Relaxed structures: K2Li4LaAcAs4

In K2Li4LaAcAs4, a fraction x of the K atoms was replaced by Cs. Every composition used one cell of 12 atoms with 2 of these sites, and the atoms and the lattice relaxed.

K2Li4LaAcAs4 (C2/m), relaxed in PBEsol:
{"group": "C2/m", "cell": {"a": 18.798, "b": 4.462, "c": 7.734, "beta": 114.27}, "sites": [["Ac", "2d", 0, 0.5, 0.5], ["As", "4i", 0.1045, 0.5, 0.267], ["As", "4i", 0.1069, 0, 0.7775], ["K", "4i", 0.2496, 0, 0.2471], ["La", "2a", 0, 0, 0], ["Li", "4i", 0.1257, 0.5, 0.9606], ["Li", "4i", 0.1267, 0, 0.4577]]}

CsKLi4LaAcAs4 (Cm), relaxed in r2SCAN:
{"group": "Cm", "cell": {"a": 19.989, "b": 4.507, "c": 7.823, "beta": 112.94}, "sites": [["Ac", "2a", 0.2507, 0, 0.2492], ["As", "2a", 0.1492, 0.5, 0.9768], ["As", "2a", 0.1497, 0, 0.4878], ["As", "2a", 0.348, 0, 0.0107], ["As", "2a", 0.3529, 0.5, 0.5201], ["Cs", "2a", 0.4997, 0.5, 0], ["K", "2a", 0.0008, 0.5, 0.5061], ["La", "2a", 0.2491, 0.5, 0.7507], ["Li", "2a", 0.1321, 0, 0.796], ["Li", "2a", 0.1324, 0.5, 0.303], ["Li", "2a", 0.3666, 0, 0.6997], ["Li", "2a", 0.3689, 0.5, 0.1999]]}

Cs2Li4LaAcAs4 (C2/m), relaxed in r2SCAN:
{"group": "C2/m", "cell": {"a": 20.625, "b": 4.523, "c": 7.84, "beta": 112.33}, "sites": [["Ac", "2a", 0, 0, 0], ["As", "4i", 0.0954, 0, 0.7581], ["As", "4i", 0.0978, 0.5, 0.2682], ["Cs", "4i", 0.2496, 0.5, 0.7484], ["La", "2d", 0, 0.5, 0.5], ["Li", "4i", 0.1116, 0, 0.4467], ["Li", "4i", 0.1124, 0.5, 0.943]]}
